Relaxed structures: ScAgSe2

Hydrostatic pressure was applied to ScAgSe2. The atoms and the lattice relaxed at each pressure.

ScAgSe2 (P-3m1), relaxed in LDA (GPAW):
{"group": "P-3m1", "cell": {"a": 3.815, "c": 6.359}, "sites": [["Ag", "1b", 0, 0, 0.5], ["Sc", "1a", 0, 0, 0], ["Se", "2d", "1/3", "2/3", 0.2391]]}

ScAgSe2 (P-3m1), at 1 GPa, relaxed in PBEsol (VASP):
{"group": "P-3m1", "cell": {"a": 3.839, "c": 6.438}, "sites": [["Ag", "1b", 0, 0, 0.5], ["Sc", "1a", 0, 0, 0], ["Se", "2d", "1/3", "2/3", 0.2385]]}

ScAgSe2 (P-3m1), at 2 GPa, relaxed in PBEsol (VASP):
{"group": "P-3m1", "cell": {"a": 3.823, "c": 6.415}, "sites": [["Ag", "1b", 0, 0, 0.5], ["Sc", "1a", 0, 0, 0], ["Se", "2d", "1/3", "2/3", 0.2391]]}

ScAgSe2 (P-3m1), at 3 GPa, relaxed in PBEsol (VASP):
{"group": "P-3m1", "cell": {"a": 3.807, "c": 6.394}, "sites": [["Ag", "1b", 0, 0, 0.5], ["Sc", "1a", 0, 0, 0], ["Se", "2d", "1/3", "2/3", 0.2396]]}

ScAgSe2 (P-3m1), at 3 GPa, relaxed in LDA (GPAW):
{"group": "P-3m1", "cell": {"a": 3.77, "c": 6.302}, "sites": [["Ag", "1b", 0, 0, 0.5], ["Sc", "1a", 0, 0, 0], ["Se", "2d", "1/3", "2/3", 0.2404]]}
